Relaxed structures: Lu2IrAgBi2

In Lu2IrAgBi2, one Ir atom in 4 was replaced by Co or Ru. All runs used one cell of 24 atoms, in which the atoms and the lattice relaxed.

Lu2IrAgBi2 (R3m), relaxed in PBE (VASP):
{"group": "R3m", "cell": {"a": 4.757, "c": 23.266}, "sites": [["Ag", "3a", 0, 0, 0.8762], ["Bi", "3a", 0, 0, 0.0043], ["Bi", "3a", 0, 0, 0.4969], ["Ir", "3a", 0, 0, 0.3719], ["Lu", "3a", 0, 0, 0.2558], ["Lu", "3a", 0, 0, 0.7449]]}

Co substituting for Ir in Lu2IrAgBi2 (R3m), 1 in 4, relaxed in PBE (VASP):
{"group": "R3m", "cell": {"a": 9.472, "c": 23.165}, "sites": [["Ag", "3a", 0, 0, 0.8758], ["Ag", "9b", 0.0002, 0.5001, 0.8763], ["Bi", "3a", 0, 0, 0.0036], ["Bi", "3a", 0, 0, 0.493], ["Bi", "9b", 0.0089, 0.5044, 0.0052], ["Bi", "9b", 0.1667, 0.3334, 0.8304], ["Co", "3a", 0, 0, 0.3718], ["Ir", "9b", 0.1668, 0.3336, 0.7053], ["Lu", "3a", 0, 0, 0.2587], ["Lu", "3a", 0, 0, 0.7435], ["Lu", "9b", 0, 0.5, 0.745], ["Lu", "9b", 0.0013, 0.5006, 0.2557]]}

Ru substituting for Ir in Lu2IrAgBi2 (R3m), 1 in 4, relaxed in PBE (VASP):
{"group": "R3m", "cell": {"a": 9.507, "c": 23.277}, "sites": [["Ag", "3a", 0, 0, 0.3761], ["Ag", "9b", 0.1669, 0.3339, 0.7096], ["Bi", "3a", 0, 0, 0.5037], ["Bi", "3a", 0, 0, 0.9951], ["Bi", "9b", 0.0004, 0.5002, 0.997], ["Bi", "9b", 0.0048, 0.5024, 0.5047], ["Ir", "9b", 0.0004, 0.5002, 0.8718], ["Lu", "3a", 0, 0, 0.244], ["Lu", "3a", 0, 0, 0.7567], ["Lu", "9b", 0.0009, 0.5004, 0.2451], ["Lu", "9b", 0.0021, 0.5011, 0.7559], ["Ru", "3a", 0, 0, 0.8721]]}
